Tetragonal Sc2TaVO8 from first principles

Sc2TaVO8 was derived from Sc2TaNbO8 (I-4; itself made from LaNbO4 by substitution) by replacing Nb by V.

Our DFT code relaxed the cell in r2SCAN, with our DFT code's soft PAW datasets, plane waves to 500 eV, Gaussian smearing of 0.02 eV. That geometry also served for the hybrid PBE0 (our DFT code). A copy was also relaxed with PBEsol (our DFT code) and the machine-learned potential PET-MAD-S 1.6.

Computing times, on virtual CPUs of a shared Intel Xeon (Granite Rapids) server
Method | k-points | One run
r2SCAN (our DFT code) | 8×8×8 | 2 min on 2 CPUs
r2SCAN (VASP) | 8×8×8 | not given
PBEsol (our DFT code) | 8×8×8 | 3.6 min on 1 CPU
r2SCAN+rVV10 (our DFT code) | 8×8×8 | 1.7 min on 1 CPU
PBE0 (our DFT code) | 4×4×4 | 6.8 min on 1 CPU
PET-MAD-S 1.6 | n/a | under 1 s on 1 CPU
One run is the wall time to compute the 12-atom cell from scratch, at fixed geometry with those k-points, plus any analysis of its bands, orbitals and charges, which differs between methods.

A machine-learned potential finds that this structure, once disturbed, distorts and gains at least 5 meV per atom.

The crystal is tetragonal (I-4). Its primitive cell in POSCAR format:
Sc2TaVO8
1.0
-2.4676 2.4676 5.2663
2.4676 -2.4676 5.2663
2.4676 2.4676 -5.2663
O Sc V Ta
8 2 1 1
Direct
0.6438 0.6015 0.4186
0.3431 0.3814 0.3985
0.9829 0.9446 0.6015
0.1829 0.2252 0.5814
0.6186 0.0171 0.9617
0.7748 0.3562 0.9577
0.3985 0.8171 0.0423
0.0554 0.6569 0.0383
0 0 0
0.75 0.25 0.5
0.5 0.5 0
0.25 0.75 0.5

Sc has 8 O at 2.12 to 2.36 Å; Ta has 4 O at 1.89 Å; V has 4 O at 1.73 Å.

Property | r2SCAN | PBE0 | PBEsol | PET-MAD-S 1.6
Band gap (eV) | 2.81 | 4.78 | 2.42 | n/a
Formation energy (eV/atom) | −3.270 | n/a | −3.065 | n/a
Volume per atom (Å³) | 10.69 | n/a | 10.54 | 10.71
Harmonic-mean electron mass (m_e) | 3.419 | n/a | 3.256 | n/a
Harmonic-mean hole mass (m_e) | 2.25 | n/a | 2.02 | n/a

In r2SCAN the gap is indirect; the valence edge is mainly O p; the conduction edge is mainly V d.

At 0 K, PET-MAD-S 1.6 finds it unstable against strain.